Relaxed structures: Co2HfSi2

In Co2HfSi2, one Si atom in 10 was replaced by Al, Ga or Sb. All runs used one cell of 25 atoms, in which the atoms and the lattice relaxed.

Co2HfSi2 (I4/mmm), relaxed in HSE06:
{"group": "I4/mmm", "cell": {"a": 3.697, "c": 9.489}, "sites": [["Co", "4d", 0, 0.5, 0.25], ["Hf", "2a", 0, 0, 0], ["Si", "4e", 0, 0, 0.3767]]}

Al substituting for Si in Co2HfSi2 (I4/mmm), 1 in 10, relaxed in r2SCAN:
{"group": "I4", "cell": {"a": 8.309, "c": 9.56}, "sites": [["Al", "2a", 0, 0, 0.8237], ["Co", "4b", 0, 0.5, 0.4494], ["Co", "8c", 0.099, 0.2002, 0.4478], ["Co", "8c", 0.1019, 0.204, 0.955], ["Hf", "2a", 0, 0, 0.1982], ["Hf", "8c", 0.1008, 0.6974, 0.6989], ["Si", "2a", 0, 0, 0.5748], ["Si", "8c", 0.101, 0.6986, 0.0777], ["Si", "8c", 0.1016, 0.6992, 0.3217]]}

Al substituting for Si in Co2HfSi2 (I4/mmm), 1 in 10, relaxed in PBEsol:
{"group": "I4", "cell": {"a": 8.284, "c": 9.548}, "sites": [["Al", "2a", 0, 0, 0.823], ["Co", "4b", 0, 0.5, 0.4494], ["Co", "8c", 0.0989, 0.2003, 0.4477], ["Co", "8c", 0.1018, 0.2038, 0.9553], ["Hf", "2a", 0, 0, 0.1986], ["Hf", "8c", 0.1009, 0.6971, 0.6987], ["Si", "2a", 0, 0, 0.575], ["Si", "8c", 0.1011, 0.6985, 0.0781], ["Si", "8c", 0.1018, 0.6991, 0.3214]]}

Al substituting for Si in Co2HfSi2 (I4/mmm), 1 in 10, relaxed in HSE06:
{"group": "I4", "cell": {"a": 8.313, "c": 9.484}, "sites": [["Al", "2a", 0, 0, 0.826], ["Co", "4b", 0, 0.5, 0.4495], ["Co", "8c", 0.0991, 0.2001, 0.4481], ["Co", "8c", 0.102, 0.2042, 0.9545], ["Hf", "2a", 0, 0, 0.1984], ["Hf", "8c", 0.1007, 0.6975, 0.699], ["Si", "2a", 0, 0, 0.5734], ["Si", "8c", 0.1008, 0.699, 0.0757], ["Si", "8c", 0.1014, 0.6994, 0.3234]]}

Ga substituting for Si in Co2HfSi2 (I4/mmm), 1 in 10, relaxed in r2SCAN:
{"group": "I4", "cell": {"a": 8.303, "c": 9.57}, "sites": [["Co", "4b", 0, 0.5, 0.4502], ["Co", "8c", 0.0993, 0.2008, 0.448], ["Co", "8c", 0.1012, 0.2028, 0.9554], ["Ga", "2a", 0, 0, 0.8164], ["Hf", "2a", 0, 0, 0.2007], ["Hf", "8c", 0.1012, 0.6963, 0.6985], ["Si", "2a", 0, 0, 0.5718], ["Si", "8c", 0.1011, 0.699, 0.0785], ["Si", "8c", 0.1021, 0.6987, 0.3223]]}

Ga substituting for Si in Co2HfSi2 (I4/mmm), 1 in 10, relaxed in PBEsol:
{"group": "I4", "cell": {"a": 8.276, "c": 9.557}, "sites": [["Co", "4b", 0, 0.5, 0.4502], ["Co", "8c", 0.0993, 0.201, 0.4479], ["Co", "8c", 0.101, 0.2024, 0.9555], ["Ga", "2a", 0, 0, 0.8156], ["Hf", "2a", 0, 0, 0.2009], ["Hf", "8c", 0.1012, 0.6965, 0.6985], ["Si", "2a", 0, 0, 0.572], ["Si", "8c", 0.1012, 0.6989, 0.079], ["Si", "8c", 0.1023, 0.6986, 0.322]]}

Ga substituting for Si in Co2HfSi2 (I4/mmm), 1 in 10, relaxed in HSE06:
{"group": "I4", "cell": {"a": 8.308, "c": 9.498}, "sites": [["Co", "4b", 0, 0.5, 0.4502], ["Co", "8c", 0.0992, 0.2006, 0.448], ["Co", "8c", 0.1016, 0.2035, 0.9556], ["Ga", "2a", 0, 0, 0.8185], ["Hf", "2a", 0, 0, 0.1997], ["Hf", "8c", 0.101, 0.6966, 0.6988], ["Si", "2a", 0, 0, 0.5701], ["Si", "8c", 0.1011, 0.699, 0.0765], ["Si", "8c", 0.1021, 0.6988, 0.3239]]}

Sb substituting for Si in Co2HfSi2 (I4/mmm), 1 in 10, relaxed in r2SCAN:
{"group": "I4", "cell": {"a": 8.336, "c": 9.712}, "sites": [["Co", "4b", 0, 0.5, 0.4511], ["Co", "8c", 0.1006, 0.2025, 0.445], ["Co", "8c", 0.1024, 0.207, 0.9625], ["Hf", "2a", 0, 0, 0.2031], ["Hf", "8c", 0.1032, 0.6906, 0.695], ["Sb", "2a", 0, 0, 0.8143], ["Si", "2a", 0, 0, 0.5578], ["Si", "8c", 0.1023, 0.6972, 0.3221], ["Si", "8c", 0.1036, 0.6965, 0.0811]]}

Sb substituting for Si in Co2HfSi2 (I4/mmm), 1 in 10, relaxed in PBEsol:
{"group": "I4", "cell": {"a": 8.317, "c": 9.679}, "sites": [["Co", "4b", 0, 0.5, 0.451], ["Co", "8c", 0.1006, 0.2028, 0.4448], ["Co", "8c", 0.1023, 0.207, 0.9625], ["Hf", "2a", 0, 0, 0.2031], ["Hf", "8c", 0.1029, 0.6914, 0.6953], ["Sb", "2a", 0, 0, 0.8142], ["Si", "2a", 0, 0, 0.5577], ["Si", "8c", 0.1023, 0.6972, 0.3219], ["Si", "8c", 0.1035, 0.6964, 0.0812]]}

Sb substituting for Si in Co2HfSi2 (I4/mmm), 1 in 10, relaxed in HSE06:
{"group": "I4", "cell": {"a": 8.323, "c": 9.657}, "sites": [["Co", "4b", 0, 0.5, 0.4511], ["Co", "8c", 0.1005, 0.2021, 0.4446], ["Co", "8c", 0.1021, 0.2063, 0.9629], ["Hf", "2a", 0, 0, 0.2022], ["Hf", "8c", 0.1032, 0.6914, 0.6952], ["Sb", "2a", 0, 0, 0.8149], ["Si", "2a", 0, 0, 0.557], ["Si", "8c", 0.1027, 0.6968, 0.3235], ["Si", "8c", 0.104, 0.6958, 0.0796]]}
